Relaxed structures: Cd3Zn3S2Se4

A uniaxial stress strained Cd3Zn3S2Se4 along [1-100]. Positive strain is tensile. Indices refer to the conventional cell of the ordered crystal (P3m1). The atoms and the rest of the lattice relaxed, so that the only stress is the imposed one.

Cd3Zn3S2Se4 (P3m1), relaxed in r2SCAN+D3(BJ)-ATM:
{"group": "P3m1", "cell": {"a": 4.071, "c": 20.298}, "sites": [["Cd", "1b", "1/3", "2/3", 0.6639], ["Cd", "1c", "2/3", "1/3", 0.1751], ["Cd", "1c", "2/3", "1/3", 0.8329], ["S", "1b", "1/3", "2/3", 0.4584], ["S", "1b", "1/3", "2/3", 0.7878], ["Se", "1b", "1/3", "2/3", 0.1212], ["Se", "1c", "2/3", "1/3", 0.3045], ["Se", "1c", "2/3", "1/3", 0.6102], ["Se", "1c", "2/3", "1/3", 0.9628], ["Zn", "1b", "1/3", "2/3", 0.0011], ["Zn", "1b", "1/3", "2/3", 0.3437], ["Zn", "1c", "2/3", "1/3", 0.49]]}

Cd3Zn3S2Se4 (P3m1), -1.6% uniaxial strain along [1-100], relaxed in HSE06:
{"group": "Cm", "cell": {"a": 7.009, "b": 4.142, "c": 20.441, "beta": 90.04}, "sites": [["Cd", "2a", 0.1665, 0.5, 0.8255], ["Cd", "2a", 0.1666, 0.5, 0.1676], ["Cd", "2a", 0.3333, 0, 0.3359], ["S", "2a", 0.3298, 0, 0.2121], ["S", "2a", 0.3301, 0, 0.5415], ["Se", "2a", 0.1699, 0.5, 0.6961], ["Se", "2a", 0.1705, 0.5, 0.0378], ["Se", "2a", 0.1706, 0.5, 0.3887], ["Se", "2a", 0.3293, 0, 0.8784], ["Zn", "2a", 0.1648, 0.5, 0.5093], ["Zn", "2a", 0.334, 0, 0.6564], ["Zn", "2a", 0.3346, 0, 0.9989]]}

Cd3Zn3S2Se4 (P3m1), -1.6% uniaxial strain along [1-100], relaxed in PBEsol:
{"group": "Cm", "cell": {"a": 6.92, "b": 4.09, "c": 20.264, "beta": 90.04}, "sites": [["Cd", "2a", 0.1661, 0.5, 0.8247], ["Cd", "2a", 0.1665, 0.5, 0.1672], ["Cd", "2a", 0.3337, 0, 0.3356], ["S", "2a", 0.3295, 0, 0.2123], ["S", "2a", 0.3296, 0, 0.5415], ["Se", "2a", 0.1701, 0.5, 0.6958], ["Se", "2a", 0.1711, 0.5, 0.0376], ["Se", "2a", 0.1712, 0.5, 0.3896], ["Se", "2a", 0.3288, 0, 0.8789], ["Zn", "2a", 0.1645, 0.5, 0.5098], ["Zn", "2a", 0.334, 0, 0.6562], ["Zn", "2a", 0.3349, 0, 0.9989]]}

Cd3Zn3S2Se4 (P3m1), -1.6% uniaxial strain along [1-100], relaxed in r2SCAN:
{"group": "Cm", "cell": {"a": 6.971, "b": 4.12, "c": 20.421, "beta": 90.04}, "sites": [["Cd", "2a", 0.1662, 0.5, 0.8248], ["Cd", "2a", 0.1663, 0.5, 0.1669], ["Cd", "2a", 0.3336, 0, 0.336], ["S", "2a", 0.3293, 0, 0.2125], ["S", "2a", 0.3299, 0, 0.5418], ["Se", "2a", 0.1702, 0.5, 0.6957], ["Se", "2a", 0.1708, 0.5, 0.0373], ["Se", "2a", 0.1711, 0.5, 0.3899], ["Se", "2a", 0.329, 0, 0.879], ["Zn", "2a", 0.1647, 0.5, 0.5097], ["Zn", "2a", 0.3342, 0, 0.6561], ["Zn", "2a", 0.3348, 0, 0.9986]]}

Cd3Zn3S2Se4 (P3m1), -1.6% uniaxial strain along [1-100], relaxed in r2SCAN+D3(BJ)-ATM:
{"group": "Cm", "cell": {"a": 6.938, "b": 4.101, "c": 20.358, "beta": 90.04}, "sites": [["Cd", "2a", 0.1661, 0.5, 0.8246], ["Cd", "2a", 0.1662, 0.5, 0.1668], ["Cd", "2a", 0.3337, 0, 0.3359], ["S", "2a", 0.3291, 0, 0.2125], ["S", "2a", 0.3297, 0, 0.5418], ["Se", "2a", 0.1703, 0.5, 0.6957], ["Se", "2a", 0.1711, 0.5, 0.0373], ["Se", "2a", 0.1713, 0.5, 0.3901], ["Se", "2a", 0.3288, 0, 0.8791], ["Zn", "2a", 0.1647, 0.5, 0.5099], ["Zn", "2a", 0.3341, 0, 0.6561], ["Zn", "2a", 0.3349, 0, 0.9987]]}

Cd3Zn3S2Se4 (P3m1), -0.8% uniaxial strain along [1-100], relaxed in HSE06:
{"group": "Cm", "cell": {"a": 7.066, "b": 4.127, "c": 20.412, "beta": 90.02}, "sites": [["Cd", "2a", 0.1666, 0.5, 0.8256], ["Cd", "2a", 0.1666, 0.5, 0.1678], ["Cd", "2a", 0.3333, 0, 0.336], ["S", "2a", 0.3316, 0, 0.212], ["S", "2a", 0.3318, 0, 0.5414], ["Se", "2a", 0.1683, 0.5, 0.696], ["Se", "2a", 0.1685, 0.5, 0.0377], ["Se", "2a", 0.1686, 0.5, 0.3885], ["Se", "2a", 0.3314, 0, 0.8783], ["Zn", "2a", 0.1657, 0.5, 0.5093], ["Zn", "2a", 0.3337, 0, 0.6565], ["Zn", "2a", 0.3339, 0, 0.999]]}

Cd3Zn3S2Se4 (P3m1), -0.8% uniaxial strain along [1-100], relaxed in PBEsol:
{"group": "Cm", "cell": {"a": 6.976, "b": 4.075, "c": 20.235, "beta": 90.02}, "sites": [["Cd", "2a", 0.1664, 0.5, 0.8249], ["Cd", "2a", 0.1666, 0.5, 0.1674], ["Cd", "2a", 0.3335, 0, 0.3358], ["S", "2a", 0.3315, 0, 0.2122], ["S", "2a", 0.3315, 0, 0.5414], ["Se", "2a", 0.1684, 0.5, 0.6957], ["Se", "2a", 0.1688, 0.5, 0.0375], ["Se", "2a", 0.1689, 0.5, 0.3894], ["Se", "2a", 0.3312, 0, 0.8788], ["Zn", "2a", 0.1656, 0.5, 0.5099], ["Zn", "2a", 0.3337, 0, 0.6563], ["Zn", "2a", 0.3341, 0, 0.999]]}

Cd3Zn3S2Se4 (P3m1), -0.8% uniaxial strain along [1-100], relaxed in r2SCAN:
{"group": "Cm", "cell": {"a": 7.028, "b": 4.105, "c": 20.393, "beta": 90.02}, "sites": [["Cd", "2a", 0.1665, 0.5, 0.825], ["Cd", "2a", 0.1665, 0.5, 0.1671], ["Cd", "2a", 0.3334, 0, 0.3361], ["S", "2a", 0.3314, 0, 0.2123], ["S", "2a", 0.3317, 0, 0.5417], ["Se", "2a", 0.1684, 0.5, 0.6956], ["Se", "2a", 0.1686, 0.5, 0.0372], ["Se", "2a", 0.1688, 0.5, 0.3897], ["Se", "2a", 0.3312, 0, 0.8788], ["Zn", "2a", 0.1657, 0.5, 0.5098], ["Zn", "2a", 0.3338, 0, 0.6562], ["Zn", "2a", 0.334, 0, 0.9988]]}

Cd3Zn3S2Se4 (P3m1), -0.8% uniaxial strain along [1-100], relaxed in r2SCAN+D3(BJ)-ATM:
{"group": "Cm", "cell": {"a": 6.995, "b": 4.086, "c": 20.329, "beta": 90.02}, "sites": [["Cd", "2a", 0.1664, 0.5, 0.8247], ["Cd", "2a", 0.1664, 0.5, 0.1669], ["Cd", "2a", 0.3335, 0, 0.336], ["S", "2a", 0.3313, 0, 0.2124], ["S", "2a", 0.3316, 0, 0.5417], ["Se", "2a", 0.1684, 0.5, 0.6956], ["Se", "2a", 0.1688, 0.5, 0.0372], ["Se", "2a", 0.1689, 0.5, 0.3899], ["Se", "2a", 0.3311, 0, 0.8789], ["Zn", "2a", 0.1657, 0.5, 0.5099], ["Zn", "2a", 0.3337, 0, 0.6562], ["Zn", "2a", 0.3341, 0, 0.9988]]}

Cd3Zn3S2Se4 (P3m1), +0.8% uniaxial strain along [1-100], relaxed in HSE06:
{"group": "Cm", "cell": {"a": 7.18, "b": 4.099, "c": 20.346, "beta": 90.02}, "sites": [["Cd", "2a", 0.1666, 0.5, 0.3363], ["Cd", "2a", 0.3333, 0, 0.1681], ["Cd", "2a", 0.3333, 0, 0.826], ["S", "2a", 0.165, 0.5, 0.2118], ["S", "2a", 0.1652, 0.5, 0.5411], ["Se", "2a", 0.1648, 0.5, 0.8781], ["Se", "2a", 0.3349, 0, 0.6959], ["Se", "2a", 0.3351, 0, 0.0375], ["Se", "2a", 0.3351, 0, 0.3882], ["Zn", "2a", 0.1671, 0.5, 0.6567], ["Zn", "2a", 0.1673, 0.5, 0.9993], ["Zn", "2a", 0.3323, 0, 0.5094]]}

Cd3Zn3S2Se4 (P3m1), +0.8% uniaxial strain along [1-100], relaxed in PBEsol:
{"group": "Cm", "cell": {"a": 7.088, "b": 4.046, "c": 20.169, "beta": 90.02}, "sites": [["Cd", "2a", 0.1667, 0.5, 0.336], ["Cd", "2a", 0.3332, 0, 0.8253], ["Cd", "2a", 0.3333, 0, 0.1678], ["S", "2a", 0.1649, 0.5, 0.2119], ["S", "2a", 0.165, 0.5, 0.5412], ["Se", "2a", 0.1647, 0.5, 0.8785], ["Se", "2a", 0.335, 0, 0.6955], ["Se", "2a", 0.3353, 0, 0.0374], ["Se", "2a", 0.3354, 0, 0.3891], ["Zn", "2a", 0.167, 0.5, 0.6565], ["Zn", "2a", 0.1673, 0.5, 0.9993], ["Zn", "2a", 0.3323, 0, 0.51]]}

Cd3Zn3S2Se4 (P3m1), +0.8% uniaxial strain along [1-100], relaxed in r2SCAN:
{"group": "Cm", "cell": {"a": 7.141, "b": 4.076, "c": 20.328, "beta": 90.02}, "sites": [["Cd", "2a", 0.1667, 0.5, 0.3364], ["Cd", "2a", 0.3332, 0, 0.1675], ["Cd", "2a", 0.3332, 0, 0.8253], ["S", "2a", 0.1648, 0.5, 0.2121], ["S", "2a", 0.1652, 0.5, 0.5414], ["Se", "2a", 0.1647, 0.5, 0.8786], ["Se", "2a", 0.335, 0, 0.6954], ["Se", "2a", 0.3352, 0, 0.0371], ["Se", "2a", 0.3353, 0, 0.3894], ["Zn", "2a", 0.1672, 0.5, 0.6564], ["Zn", "2a", 0.1673, 0.5, 0.999], ["Zn", "2a", 0.3323, 0, 0.5098]]}

Cd3Zn3S2Se4 (P3m1), +0.8% uniaxial strain along [1-100], relaxed in r2SCAN+D3(BJ)-ATM:
{"group": "Cm", "cell": {"a": 7.108, "b": 4.057, "c": 20.264, "beta": 90.02}, "sites": [["Cd", "2a", 0.1668, 0.5, 0.3362], ["Cd", "2a", 0.3331, 0, 0.1673], ["Cd", "2a", 0.3331, 0, 0.8251], ["S", "2a", 0.1647, 0.5, 0.2121], ["S", "2a", 0.165, 0.5, 0.5414], ["Se", "2a", 0.1646, 0.5, 0.8787], ["Se", "2a", 0.3351, 0, 0.6954], ["Se", "2a", 0.3353, 0, 0.0371], ["Se", "2a", 0.3354, 0, 0.3896], ["Zn", "2a", 0.1671, 0.5, 0.6564], ["Zn", "2a", 0.1674, 0.5, 0.999], ["Zn", "2a", 0.3323, 0, 0.51]]}

Cd3Zn3S2Se4 (P3m1), +1.6% uniaxial strain along [1-100], relaxed in HSE06:
{"group": "Cm", "cell": {"a": 7.237, "b": 4.086, "c": 20.31, "beta": 90.03}, "sites": [["Cd", "2a", 0.1665, 0.5, 0.3365], ["Cd", "2a", 0.3332, 0, 0.1683], ["Cd", "2a", 0.3333, 0, 0.8262], ["S", "2a", 0.1633, 0.5, 0.2116], ["S", "2a", 0.1639, 0.5, 0.541], ["Se", "2a", 0.1631, 0.5, 0.8779], ["Se", "2a", 0.3365, 0, 0.6958], ["Se", "2a", 0.3367, 0, 0.0375], ["Se", "2a", 0.3368, 0, 0.388], ["Zn", "2a", 0.1676, 0.5, 0.6568], ["Zn", "2a", 0.1678, 0.5, 0.9994], ["Zn", "2a", 0.3312, 0, 0.5094]]}

Cd3Zn3S2Se4 (P3m1), +1.6% uniaxial strain along [1-100], relaxed in PBEsol:
{"group": "Cm", "cell": {"a": 7.145, "b": 4.032, "c": 20.132, "beta": 90.03}, "sites": [["Cd", "2a", 0.1668, 0.5, 0.3362], ["Cd", "2a", 0.333, 0, 0.8255], ["Cd", "2a", 0.3332, 0, 0.1679], ["S", "2a", 0.1632, 0.5, 0.2118], ["S", "2a", 0.1635, 0.5, 0.5411], ["Se", "2a", 0.1628, 0.5, 0.8784], ["Se", "2a", 0.3366, 0, 0.6954], ["Se", "2a", 0.3371, 0, 0.0373], ["Se", "2a", 0.3372, 0, 0.3889], ["Zn", "2a", 0.1675, 0.5, 0.6566], ["Zn", "2a", 0.168, 0.5, 0.9994], ["Zn", "2a", 0.3312, 0, 0.51]]}

Cd3Zn3S2Se4 (P3m1), +1.6% uniaxial strain along [1-100], relaxed in r2SCAN:
{"group": "Cm", "cell": {"a": 7.198, "b": 4.062, "c": 20.292, "beta": 90.03}, "sites": [["Cd", "2a", 0.1666, 0.5, 0.3365], ["Cd", "2a", 0.333, 0, 0.1677], ["Cd", "2a", 0.3331, 0, 0.8255], ["S", "2a", 0.163, 0.5, 0.2119], ["S", "2a", 0.1638, 0.5, 0.5413], ["Se", "2a", 0.1629, 0.5, 0.8784], ["Se", "2a", 0.3367, 0, 0.6953], ["Se", "2a", 0.3369, 0, 0.037], ["Se", "2a", 0.3371, 0, 0.3892], ["Zn", "2a", 0.1677, 0.5, 0.6565], ["Zn", "2a", 0.1679, 0.5, 0.9991], ["Zn", "2a", 0.3312, 0, 0.5099]]}

Cd3Zn3S2Se4 (P3m1), +1.6% uniaxial strain along [1-100], relaxed in r2SCAN+D3(BJ)-ATM:
{"group": "Cm", "cell": {"a": 7.164, "b": 4.043, "c": 20.228, "beta": 90.04}, "sites": [["Cd", "2a", 0.1668, 0.5, 0.3364], ["Cd", "2a", 0.333, 0, 0.1675], ["Cd", "2a", 0.333, 0, 0.8253], ["S", "2a", 0.1629, 0.5, 0.212], ["S", "2a", 0.1636, 0.5, 0.5413], ["Se", "2a", 0.1627, 0.5, 0.8786], ["Se", "2a", 0.3367, 0, 0.6953], ["Se", "2a", 0.3371, 0, 0.037], ["Se", "2a", 0.3373, 0, 0.3894], ["Zn", "2a", 0.1676, 0.5, 0.6564], ["Zn", "2a", 0.1681, 0.5, 0.9991], ["Zn", "2a", 0.3313, 0, 0.51]]}

Cd3Zn3S2Se4 (P3m1), +1.6% uniaxial strain along [1-100], other dimensions held, relaxed in HSE06:
{"group": "Cm", "cell": {"a": 7.237, "b": 4.113, "c": 20.38, "beta": 90.0}, "sites": [["Cd", "2a", 0.1665, 0.5, 0.3365], ["Cd", "2a", 0.3332, 0, 0.1684], ["Cd", "2a", 0.3334, 0, 0.8263], ["S", "2a", 0.1643, 0.5, 0.2117], ["S", "2a", 0.1648, 0.5, 0.5411], ["Se", "2a", 0.1643, 0.5, 0.8779], ["Se", "2a", 0.3355, 0, 0.6958], ["Se", "2a", 0.3356, 0, 0.0375], ["Se", "2a", 0.3357, 0, 0.3879], ["Zn", "2a", 0.1674, 0.5, 0.6567], ["Zn", "2a", 0.1675, 0.5, 0.9993], ["Zn", "2a", 0.3318, 0, 0.5093]]}

Cd3Zn3S2Se4 (P3m1), +1.6% uniaxial strain along [1-100], other dimensions held, relaxed in PBEsol:
{"group": "Cm", "cell": {"a": 7.145, "b": 4.06, "c": 20.203, "beta": 90.0}, "sites": [["Cd", "2a", 0.1667, 0.5, 0.3362], ["Cd", "2a", 0.3332, 0, 0.168], ["Cd", "2a", 0.3332, 0, 0.8256], ["S", "2a", 0.1642, 0.5, 0.2118], ["S", "2a", 0.1645, 0.5, 0.5411], ["Se", "2a", 0.164, 0.5, 0.8783], ["Se", "2a", 0.3356, 0, 0.6955], ["Se", "2a", 0.3359, 0, 0.0373], ["Se", "2a", 0.336, 0, 0.3887], ["Zn", "2a", 0.1673, 0.5, 0.6565], ["Zn", "2a", 0.1676, 0.5, 0.9993], ["Zn", "2a", 0.3318, 0, 0.5098]]}

Cd3Zn3S2Se4 (P3m1), +1.6% uniaxial strain along [1-100], other dimensions held, relaxed in r2SCAN:
{"group": "Cm", "cell": {"a": 7.198, "b": 4.09, "c": 20.362, "beta": 90.0}, "sites": [["Cd", "2a", 0.1667, 0.5, 0.3366], ["Cd", "2a", 0.3332, 0, 0.1678], ["Cd", "2a", 0.3333, 0, 0.8256], ["S", "2a", 0.1641, 0.5, 0.212], ["S", "2a", 0.1647, 0.5, 0.5414], ["Se", "2a", 0.1641, 0.5, 0.8784], ["Se", "2a", 0.3356, 0, 0.6954], ["Se", "2a", 0.3357, 0, 0.037], ["Se", "2a", 0.3359, 0, 0.389], ["Zn", "2a", 0.1674, 0.5, 0.6564], ["Zn", "2a", 0.1675, 0.5, 0.999], ["Zn", "2a", 0.3318, 0, 0.5097]]}

Cd3Zn3S2Se4 (P3m1), +1.6% uniaxial strain along [1-100], other dimensions held, relaxed in r2SCAN+D3(BJ)-ATM:
{"group": "Cm", "cell": {"a": 7.164, "b": 4.071, "c": 20.298, "beta": 90.0}, "sites": [["Cd", "2a", 0.1668, 0.5, 0.3364], ["Cd", "2a", 0.3331, 0, 0.1676], ["Cd", "2a", 0.3332, 0, 0.8254], ["S", "2a", 0.1641, 0.5, 0.212], ["S", "2a", 0.1646, 0.5, 0.5414], ["Se", "2a", 0.164, 0.5, 0.8785], ["Se", "2a", 0.3356, 0, 0.6953], ["Se", "2a", 0.3358, 0, 0.037], ["Se", "2a", 0.336, 0, 0.3893], ["Zn", "2a", 0.1673, 0.5, 0.6564], ["Zn", "2a", 0.1676, 0.5, 0.9991], ["Zn", "2a", 0.3319, 0, 0.5099]]}
